Relaxed structures: RuCo2Si3

In RuCo2Si3, every Ru atom was replaced by Ni or Pt. Each began in the structure of RuCo2Si3, and the atoms and the lattice relaxed within its symmetry.

RuCo2Si3 (P4/mmm), relaxed in PBEsol (VASP):
{"group": "P4/mmm", "cell": {"a": 2.859, "c": 8.134}, "sites": [["Co", "2g", 0, 0, 0.1593], ["Ru", "1b", 0, 0, 0.5], ["Si", "1c", 0.5, 0.5, 0], ["Si", "2h", 0.5, 0.5, 0.3185]]}

NiCo2Si3 (P4/mmm), relaxed in PBEsol (VASP):
{"group": "P4/mmm", "cell": {"a": 2.78, "c": 8.199}, "sites": [["Co", "2g", 0, 0, 0.1645], ["Ni", "1b", 0, 0, 0.5], ["Si", "1c", 0.5, 0.5, 0], ["Si", "2h", 0.5, 0.5, 0.3283]]}

NiCo2Si3 (P4/mmm), held on the lattice of RuCo2Si3, relaxed in PBEsol (VASP):
{"group": "P4/mmm", "cell": {"a": 2.859, "c": 8.134}, "sites": [["Co", "2g", 0, 0, 0.1647], ["Ni", "1b", 0, 0, 0.5], ["Si", "1c", 0.5, 0.5, 0], ["Si", "2h", 0.5, 0.5, 0.3286]]}
